Relaxed structures: TiSi4C5

In TiSi4C5, every Ti atom was replaced by Zr or Sn. Each began in the structure of TiSi4C5, and the atoms and the lattice relaxed within its symmetry.

ZrSi4C5 (R3m), held on the lattice of TiSi4C5, relaxed in r2SCAN (VASP):
{"group": "R3m", "cell": {"a": 3.125, "c": 38.578}, "sites": [["C", "3a", 0, 0, 0.1367], ["C", "3a", 0, 0, 0.4081], ["C", "3a", 0, 0, 0.5962], ["C", "3a", 0, 0, 0.8666], ["C", "3a", 0, 0, 0.9927], ["Si", "3a", 0, 0, 0.185], ["Si", "3a", 0, 0, 0.455], ["Si", "3a", 0, 0, 0.6449], ["Si", "3a", 0, 0, 0.915], ["Zr", "3a", 0, 0, 0.0498]]}

ZrSi4C5 (R3m), held on the lattice of TiSi4C5, relaxed in PBEsol (VASP):
{"group": "R3m", "cell": {"a": 3.124, "c": 38.514}, "sites": [["C", "3a", 0, 0, 0.0072], ["C", "3a", 0, 0, 0.1334], ["C", "3a", 0, 0, 0.4037], ["C", "3a", 0, 0, 0.5922], ["C", "3a", 0, 0, 0.8634], ["Si", "3a", 0, 0, 0.0849], ["Si", "3a", 0, 0, 0.3549], ["Si", "3a", 0, 0, 0.545], ["Si", "3a", 0, 0, 0.8149], ["Zr", "3a", 0, 0, 0.9504]]}
